Relaxed structures: K3Cu3P2

In K3Cu3P2, every Cu atom was replaced by Li, Ag or Au. Each began in the structure of K3Cu3P2, and the atoms and the lattice relaxed within its symmetry.

K3Cu3P2 (R-3m), relaxed in PBEsol+D3(BJ) (VASP):
{"group": "R-3m", "cell": {"a": 5.452, "c": 19.514}, "sites": [["Cu", "9d", 0, 0.5, 0.5], ["K", "3a", 0, 0, 0], ["K", "6c", 0, 0, 0.408], ["P", "6c", 0, 0, 0.2471]]}

K3Cu3P2 (R-3m), relaxed in r2SCAN+D4 (our DFT code):
{"group": "R-3m", "cell": {"a": 5.625, "c": 19.888}, "sites": [["Cu", "9d", 0, 0.5, 0.5], ["K", "3a", 0, 0, 0], ["K", "6c", 0, 0, 0.4081], ["P", "6c", 0, 0, 0.2438]]}

K3Li3P2 (R-3m), relaxed in r2SCAN (our DFT code):
{"group": "R-3m", "cell": {"a": 5.849, "c": 21.566}, "sites": [["K", "3a", 0, 0, 0], ["K", "6c", 0, 0, 0.3961], ["Li", "9d", 0, 0.5, 0.5], ["P", "6c", 0, 0, 0.245]]}

K3Li3P2 (R-3m), relaxed in PBEsol (our DFT code):
{"group": "R-3m", "cell": {"a": 5.798, "c": 21.378}, "sites": [["K", "3a", 0, 0, 0], ["K", "6c", 0, 0, 0.3968], ["Li", "9d", 0, 0.5, 0.5], ["P", "6c", 0, 0, 0.2461]]}

K3Li3P2 (R-3m), relaxed in PBEsol+D3(BJ) (VASP):
{"group": "R-3m", "cell": {"a": 5.644, "c": 21.031}, "sites": [["K", "3a", 0, 0, 0], ["K", "6c", 0, 0, 0.3978], ["Li", "9d", 0, 0.5, 0.5], ["P", "6c", 0, 0, 0.2476]]}

K3Li3P2 (R-3m), relaxed in r2SCAN+D4 (our DFT code):
{"group": "R-3m", "cell": {"a": 5.828, "c": 21.52}, "sites": [["K", "3a", 0, 0, 0], ["K", "6c", 0, 0, 0.3962], ["Li", "9d", 0, 0.5, 0.5], ["P", "6c", 0, 0, 0.2452]]}

K3Ag3P2 (R-3m), relaxed in PBEsol+D3(BJ) (VASP):
{"group": "R-3m", "cell": {"a": 5.734, "c": 20.181}, "sites": [["Ag", "9d", 0, 0.5, 0.5], ["K", "3a", 0, 0, 0], ["K", "6c", 0, 0, 0.4072], ["P", "6c", 0, 0, 0.2543]]}

K3Ag3P2 (R-3m), relaxed in r2SCAN+D4 (our DFT code):
{"group": "R-3m", "cell": {"a": 5.892, "c": 20.731}, "sites": [["Ag", "9d", 0, 0.5, 0.5], ["K", "3a", 0, 0, 0], ["K", "6c", 0, 0, 0.4065], ["P", "6c", 0, 0, 0.252]]}

K3Au3P2 (R-3m), relaxed in PBEsol (our DFT code):
{"group": "R-3m", "cell": {"a": 6.062, "c": 19.568}, "sites": [["Au", "9d", 0, 0.5, 0.5], ["K", "3a", 0, 0, 0], ["K", "6c", 0, 0, 0.412], ["P", "6c", 0, 0, 0.2502]]}

K3Au3P2 (R-3m), relaxed in PBEsol+D3(BJ) (VASP):
{"group": "R-3m", "cell": {"a": 5.873, "c": 19.357}, "sites": [["Au", "9d", 0, 0.5, 0.5], ["K", "3a", 0, 0, 0], ["K", "6c", 0, 0, 0.4122], ["P", "6c", 0, 0, 0.254]]}

K3Au3P2 (R-3m), relaxed in r2SCAN+D4 (our DFT code):
{"group": "R-3m", "cell": {"a": 6.107, "c": 19.534}, "sites": [["Au", "9d", 0, 0.5, 0.5], ["K", "3a", 0, 0, 0], ["K", "6c", 0, 0, 0.4126], ["P", "6c", 0, 0, 0.2502]]}
